In3Na5O4 (Fmmm)

In3Na5O4 was built from In3Cu5O4 (C2/m; itself made from Cu2O by substitution) by replacing Cu by Ag, then replacing Ag by Na.

Structure relaxed by PBE in the program VASP.

Computing times, on virtual CPUs of a shared server
Method | k-points | One run
PBE (VASP) | 6×6×6 | 2.5 min on 4 CPUs
One run is the wall time to compute the 12-atom cell from scratch, at fixed geometry with those k-points, plus any analysis of its bands, orbitals and charges, which differs between methods.

An atom moved by 0.8 Å as the cell relaxed, so its bonds may not be those that it was built with. The cell's proportions changed by 92% as it relaxed. A machine-learned potential finds that this structure, once disturbed, distorts and gains at least 107 meV per atom. The density of states is a broadened average over interpolated bands, and can be 20% or more from the value at the Fermi level itself.

The crystal is orthorhombic, Fmmm (No. 69), with a = 9.406 Å, b = 9.489 Å, c = 9.639 Å. Its sites are O 8h (0, 0.255, 0), 8g (0.277, 0, 0); Na 8e (1/4, 1/4, 0), 4a (0, 0, 0), 8d (1/4, 0, 1/4); In 8c (0, 1/4, 1/4), 4b (0, 0, 1/2).

Method | Formation energy (eV/atom) | Volume per atom (Å³) | Density of states within 0.4 eV of E_F (states/eV per atom)
PBE | −0.928 | 17.92 | 0.31

It has no band gap in PBE, and the states at the Fermi level are mainly O p and In p. The machine-learned potential MACE-MPA-0 has no result, as it relaxes the parent to another structure.